Relaxed structures: TiCoNi2Al2

Films of TiCoNi2Al2 with (010) faces were cut to different thicknesses. Each has the bulk's composition, and bare surfaces. Indices refer to the conventional cell of the ordered crystal (Amm2). The in-plane lattice was held at the bulk's, and all atoms relaxed.

The (010) surface of TiCoNi2Al2 (Amm2), 4.1 Å film, relaxed in PBEsol (VASP):
12
Lattice="12.2849 0 0 0 2.839 0 0 0 15.0734" pbc="T T F"
Al -0.001 1.419 6.35
Al 4.138 1.419 6.401
Ni 2.075 0 6.562
Ni 10.227 0 6.641
Ti 8.078 1.419 6.56
Co 6.195 0 6.727
Co 0.053 0 8.346
Ni 4.084 0 8.432
Ni 8.217 0 8.511
Ti 1.935 1.419 8.514
Al 6.142 1.419 8.723
Al 10.281 1.419 8.673

The (010) surface of TiCoNi2Al2 (Amm2), 6.2 Å film, relaxed in PBEsol (VASP):
18
Lattice="12.2849 0 0 0 2.839 0 0 0 17.1468" pbc="T T F"
Al 4.147 1.419 6.429
Ti 8.088 1.419 6.395
Al 12.265 1.419 6.49
Ni 2.07 0 6.604
Ni 10.211 0 6.648
Co 6.219 0 6.662
Co 0.032 0 8.573
Ni 4.091 0 8.573
Ni 8.19 0 8.573
Ti 2.015 1.419 8.573
Al 6.162 1.419 8.573
Al 10.215 1.419 8.573
Ni 2.07 0 10.543
Co 6.219 0 10.485
Ni 10.211 0 10.498
Al 4.147 1.419 10.718
Al 12.265 1.419 10.657
Ti 8.088 1.419 10.752

The (010) surface of TiCoNi2Al2 (Amm2), 8.3 Å film, relaxed in PBEsol (VASP):
24
Lattice="12.2849 0 0 0 2.839 0 0 0 19.2202" pbc="T T F"
Al 4.186 1.419 6.42
Ti 8.063 1.419 6.417
Al 12.226 1.419 6.449
Ni 2.07 0 6.519
Co 6.212 0 6.749
Ni 10.196 0 6.662
Ti 2.015 1.419 8.448
Co 0.052 0 8.557
Ni 4.09 0 8.609
Ni 8.203 0 8.593
Al 10.228 1.419 8.588
Al 6.169 1.419 8.669
Ni 2.06 0 10.627
Ni 10.232 0 10.611
Al 0.026 1.419 10.551
Al 4.086 1.419 10.632
Co 6.195 0 10.663
Ti 8.158 1.419 10.772
Co 0.07 0 12.471
Ni 4.054 0 12.558
Ni 8.213 0 12.701
Ti 1.92 1.419 12.804
Al 6.084 1.419 12.771
Al 10.328 1.419 12.8
